Relaxed structures: Ge5Si

One point defect at a time was put into Ge5Si: Ge vacancy (next to 3 Ge and 1 Si); Ge vacancy (next to 4 Ge); Ge vacancy (next to 2 Ge and 2 Si). The perfect cell has 30 atoms. Its lattice was held, and the atoms relaxed.

Ge5Si (Cm), relaxed in PBEsol (GPAW):
{"group": "Cm", "cell": {"a": 6.907, "b": 11.967, "c": 3.993, "beta": 125.31}, "sites": [["Ge", "2a", 0.4927, 0.5, 0.9927], ["Ge", "4b", 0.0036, 0.3359, 0.0036], ["Ge", "4b", 0.2499, 0.1662, 0.25], ["Si", "2a", 0.2502, 0.5, 0.2503]]}

A neutral Ge vacancy (next to 3 Ge and 1 Si) in Ge5Si (Cm), 30-atom cell, relaxed in PBEsol (GPAW):
29
Lattice="5.9891 -5.9835 -2.8182 5.9891 5.9835 -2.8182 7.9854 0 5.6365" pbc="T T T"
Si 10.022 0.024 -4.221
Ge 10.032 -1.978 -2.858
Ge 10.042 1.971 -2.756
Ge 3.889 -2.005 -1.379
Ge 8 -2.003 -1.396
Ge 12.045 -1.991 -1.405
Ge 4.033 1.942 -1.407
Ge 7.956 2.012 -1.426
Si 7.95 5.953 -1.412
Ge 11.977 2.289 -1.187
Ge 11.985 -4.08 -0.028
Ge 7.905 -4.022 0.023
Ge 16.024 -0.033 0.012
Ge 11.983 0.058 0.022
Ge 8.136 4.01 0.017
Ge 4.026 -0.033 0.122
Ge 7.93 -0.014 0.073
Ge 10.387 4 1.243
Ge 13.527 4.01 1.167
Ge 9.962 -3.997 1.405
Ge 13.985 -3.97 1.402
Si 9.972 0.003 1.401
Si 13.983 -0.017 1.388
Si 5.992 -0.22 1.57
Ge 13.963 2.028 2.704
Ge 9.824 -1.962 2.808
Ge 13.938 -1.956 2.822
Ge 10.031 2.003 2.759
Ge 13.965 5.928 2.783

A neutral Ge vacancy (next to 4 Ge) in Ge5Si (Cm), 30-atom cell, relaxed in PBEsol (GPAW):
29
Lattice="5.9891 -5.9835 -2.8182 5.9891 5.9835 -2.8182 7.9854 0 5.6365" pbc="T T T"
Si 9.947 -0.029 -4.295
Si 13.991 -0.05 -4.155
Ge 10.08 -1.978 -2.862
Ge 9.941 1.922 -2.842
Ge 6.021 5.95 -2.76
Ge 3.944 1.997 -1.489
Ge 3.946 -1.998 -1.39
Ge 8.018 -1.986 -1.432
Ge 12.139 -1.99 -1.422
Ge 11.93 2.02 -1.376
Ge 7.994 2.045 -1.327
Ge 15.97 -0.209 -0.121
Ge 7.979 -3.997 -0.012
Ge 11.997 -4.019 -0.012
Ge 3.959 0.027 0.036
Ge 11.987 -0.001 0.048
Ge 7.969 -0.022 0.061
Ge 11.6 4.016 0.124
Ge 8.406 4.026 0.189
Ge 9.978 -4.033 1.425
Ge 14.049 -3.999 1.371
Si 5.934 -0.03 1.446
Si 14.026 -0.014 1.377
Si 9.973 0.061 1.419
Ge 13.825 3.992 1.374
Ge 9.983 2.225 2.598
Ge 13.959 -1.974 2.786
Ge 9.917 -1.946 2.799
Ge 14.004 1.986 2.803

A neutral Ge vacancy (next to 2 Ge and 2 Si) in Ge5Si (Cm), 30-atom cell, relaxed in PBEsol (GPAW):
29
Lattice="5.9891 -5.9835 -2.8182 5.9891 5.9835 -2.8182 7.9854 0 5.6365" pbc="T T T"
Si 10.205 0 -4.422
Ge 10.03 -1.927 -2.902
Ge 10.03 1.927 -2.902
Ge 3.988 -1.984 -1.428
Ge 7.99 -1.955 -1.437
Ge 12.013 -2.022 -1.414
Ge 3.988 1.984 -1.428
Ge 7.99 1.955 -1.437
Ge 12.013 2.022 -1.414
Ge 7.966 -4.07 -0.128
Ge 7.966 4.07 -0.128
Ge 11.998 0 0.019
Ge 16.026 0 0.047
Ge 12.049 -4.034 0.077
Ge 3.934 0 0.051
Ge 7.979 0 0.068
Ge 12.049 4.034 0.077
Si 1.746 0 1.157
Ge 9.941 -4.002 1.392
Si 9.994 0 1.43
Si 13.992 0 1.395
Ge 9.941 4.002 1.392
Si 5.949 0 1.453
Ge 13.98 -4.319 1.71
Ge 13.98 4.319 1.71
Ge 13.979 -2.015 2.765
Ge 13.979 2.015 2.765
Ge 9.893 -1.945 2.86
Ge 9.893 1.945 2.86
